Al5Ga2P6As (R3m)

Al5Ga2P6As was derived from In5Ga2P6As (R3m; itself made from InP by substitution) by replacing In by Al.

We optimised the atoms and lattice with plane-wave PBEsol in VASP, keeping the symmetry. We then ran r2SCAN (VASP) on the result. For comparison we relaxed it with the machine-learned potential SevenNet-l3i5.

Computing times, on virtual CPUs of a shared AMD EPYC server
Method | k-points | One run
PBEsol (VASP) | 7×7×7 | 2.2 min on 2 CPUs
r2SCAN (VASP) | 7×7×7 | 3.9 min on 2 CPUs
TASK (VASP) | 7×7×7 | 3.5 min on 2 CPUs
SevenNet-l3i5 | n/a | under 1 s on 1 CPU
One run is the wall time to compute the 14-atom cell from scratch, at fixed geometry with those k-points, plus any analysis of its bands, orbitals and charges, which differs between methods.

The formation energy's elemental references include orthorhombic P.

Method | Band gap (eV) | Formation energy (eV/atom) | Volume per atom (Å³) | Bulk modulus (GPa)
PBEsol | 1.18 | −0.501 | 20.71 | n/a
SevenNet-l3i5 | n/a | −0.562 | 21.14 | 80
r2SCAN | 1.61 | n/a | n/a | n/a

In PBEsol the gap is indirect; the valence edge is mainly As p and P p; the conduction edge is mainly Al p and P s. TASK in the program VASP disagrees on the band gap, giving 2.14 eV.

At 0 K, SevenNet-l3i5 finds no imaginary vibration in a supercell of 56 atoms.

The crystal is trigonal (R3m). Its primitive cell in POSCAR format:
Al5Ga2P6As
1.0
1.9419 3.3635 0
-1.9419 3.3635 0
0 -2.2423 22.191
P Ga As Al
6 2 1 5
Direct
0.9648 0.9648 0.8945
0.2509 0.2509 0.7528
0.8204 0.8204 0.4613
0.1064 0.1064 0.3193
0.3925 0.3925 0.1776
0.6788 0.6788 0.0363
0.5727 0.5727 0.7181
0.7142 0.7142 0.1427
0.536 0.536 0.6079
0.0005 0.0005 0.0014
0.2865 0.2865 0.8594
0.856 0.856 0.5681
0.1421 0.1421 0.4262
0.4281 0.4281 0.2843